Computed properties of BaCa2SiO5 (P-42m)

BaCa2SiO5 was modelled from Ba3SiO5 (P-43m) by replacing 66.7% of the Ba by Ca in an ordered pattern.

Our DFT code relaxed the cell in r2SCAN, with our DFT code's soft PAW datasets, plane waves to 500 eV, Gaussian smearing of 0.02 eV. That geometry also served for the hybrid HSE06 (VASP). A copy was also relaxed with PBEsol (our DFT code) and the machine-learned potential MACE-MPA-0.

Computing times, on virtual CPUs of a shared Intel Xeon server
Method | k-points | One run
r2SCAN (our DFT code) | 5×5×5 | 48 s on 1 CPU
PBEsol (our DFT code) | 5×5×5 | 26 s on 1 CPU
r2SCAN+D4 (our DFT code) | 5×5×5 | 35 s on 1 CPU
HSE06 (VASP) | 3×3×3 | not given
HSE06+BSE (VASP) | 5×5×5 | not given
MACE-MPA-0 | n/a | under 1 s on 1 CPU
One run is the wall time to compute the 9-atom cell from scratch, at fixed geometry with those k-points, plus any analysis of its bands, orbitals and charges, which differs between methods. The time of a method with +BSE in its name includes its semilocal bands and screening, but not the run whose gap it borrows.

A machine-learned potential finds that this structure, once disturbed, distorts and gains at least 88 meV per atom. A static permittivity above about 25 can be sensitive to the pseudopotential for Ba. Programs then differ by 10 to 40%, and two that agree can share an error.

Band gap (eV): r2SCAN gives 3.00, HSE06 gives 3.97, PBEsol gives 2.40
Formation energy (eV/atom): r2SCAN gives −3.087, PBEsol gives −2.923, MACE-MPA-0 gives −2.984
Volume per atom (Å³): r2SCAN gives 15.18, PBEsol gives 14.94, MACE-MPA-0 gives 15.78
Mean static permittivity: r2SCAN gives 32.6, PBEsol gives 35.4
Harmonic-mean electron mass (m_e): r2SCAN gives 0.435, PBEsol gives 0.417
Long-wavelength refractive index: r2SCAN gives 1.80, PBEsol gives 1.87

In r2SCAN the gap is direct; the valence edge is mainly O p; the conduction edge is mainly Ba s, Ca s and O s. Excitons were added by the Bethe-Salpeter equation (HSE06+BSE, in VASP), on r2SCAN bands moved rigidly to the gap of HSE06. The equation's k-mesh and limited bands can put its refractive index 5% off, or 10% near the absorption edge. HSE06's gap is often 1 to 3 eV too narrow in a wide-gap crystal, and about 1 eV in a thin film, which puts the excitons too low by as much, and an index up to 15% too high. In HSE06+BSE, the mean refractive index at 589 nm is 1.89.

At 0 K, r2SCAN finds no imaginary vibration at the zone centre, though PBEsol finds it unstable against strain.

Tetragonal, P-42m (No. 111), with a = 5.093 Å, c = 5.269 Å
O 1b (1/2, 1/2, 1/2), 4n (0.175, 0.175, 0.198)
Si 1a (0, 0, 0)
Ca 2f (0, 1/2, 1/2)
Ba 1d (1/2, 1/2, 0)

Ba has 6 O at 2.56 to 2.63 Å; Ca has 6 O at 2.46 to 2.55 Å; Si has 4 O at 1.64 Å.